Crystal record: NbWS3Te (P3m1)

NbWS3Te was derived from TaWS3Te (P3m1; itself made from WS2 by substitution) by replacing Ta by Nb.

How was it computed?
Structure relaxed by rev-vdW-DF2 in the program VASP.

Computing times, on virtual CPUs of a shared server
Method | k-points | One run
rev-vdW-DF2 (VASP) | 12×12×3 | 2.8 min on 1 CPU
r2SCAN+rVV10 (VASP) | 12×12×3 | 8.6 min on 1 CPU
One run is the wall time to compute the 6-atom cell from scratch, at fixed geometry with those k-points, plus any analysis of its bands, orbitals and charges, which differs between methods.

The density of states is a broadened average over interpolated bands, and can be 20% or more from the value at the Fermi level itself. The formation energy's elemental references include the S8 molecule.

Where are the atoms?
data_NbWS3Te
_symmetry_space_group_name_H-M 'P3m1'
_symmetry_Int_Tables_number 156
_cell_length_a 3.341
_cell_length_b 3.341
_cell_length_c 12.533
_cell_angle_alpha 90
_cell_angle_beta 90
_cell_angle_gamma 120
loop_
_atom_site_label
_atom_site_fract_x
_atom_site_fract_y
_atom_site_fract_z
S1 0.6667 0.3333 0.88
S2 0.3333 0.6667 0.1148
S3 0.6667 0.3333 0.6312
Te1 0.3333 0.6667 0.3864
Nb1 0.3333 0.6667 0.7558
W1 0.6667 0.3333 0.2318

What does the calculation predict?
Property | rev-vdW-DF2
Formation energy (eV/atom) | −0.841
Volume per atom (Å³) | 20.19
Density of states at E_F (states/eV per atom) | 0.48

It has no band gap in rev-vdW-DF2, and the states at the Fermi level are mainly Nb d and S p.